Relaxed structures: GeBiInTe4

Sheets with different numbers of (0001) layers were taken from layered GeBiInTe4, stacked as in the bulk. Each sheet stands free in vacuum, and its atoms and in-plane lattice relaxed.

A sheet of GeBiInTe4 (R3m), 1 layer, relaxed in rVV10:
7
Lattice="4.3624 0 0 -2.1812 3.7779 0 0 0 23.8556" pbc="T T F"
Te 0 0 6.477
In 0 2.519 7.971
Te 2.181 1.259 10.015
Ge 0 0 11.723
Te 0 2.519 13.438
Bi 2.181 1.259 15.592
Te 0 0 17.379

A sheet of GeBiInTe4 (R3m), 2 layers, relaxed in rVV10:
14
Lattice="4.3758 0 0 -2.1879 3.7895 0 0 0 37.5191" pbc="T T F"
Te 0 0 6.451
In 0 2.526 7.939
Te 2.188 1.263 9.982
Ge 0 0 11.686
Te 0 2.526 13.391
Bi 2.188 1.263 15.542
Te 0 0 17.337
Te 0 2.526 20.184
In 2.188 1.263 21.693
Te 0 0 23.719
Ge 0 2.526 25.43
Te 2.188 1.263 27.133
Bi 0 0 29.284
Te 0 2.526 31.063
